Relaxed structures: NaMnO2

In NaMnO2, every Mn atom was replaced by Cr or Au. Each began in the structure of NaMnO2, and the atoms and the lattice relaxed within its symmetry.

NaAuO2 (C2/m), relaxed in PBE:
{"group": "C2/m", "cell": {"a": 6.84, "b": 3.05, "c": 6.24, "beta": 119.35}, "sites": [["Au", "2a", 0, 0, 0], ["Na", "2c", 0, 0, 0.5], ["O", "4i", 0.0921, 0.5, 0.2461]]}

NaAuO2 (P-1), held on the lattice of NaMnO2, relaxed in PBE:
{"group": "P-1", "cell": {"a": 2.852, "b": 3.264, "c": 5.576, "alpha": 79.36, "beta": 75.32, "gamma": 64.16}, "sites": [["Au", "1a", 0, 0, 0], ["Na", "1h", 0.5, 0.5, 0.5], ["O", "2i", 0.3195, 0.1151, 0.2481]]}
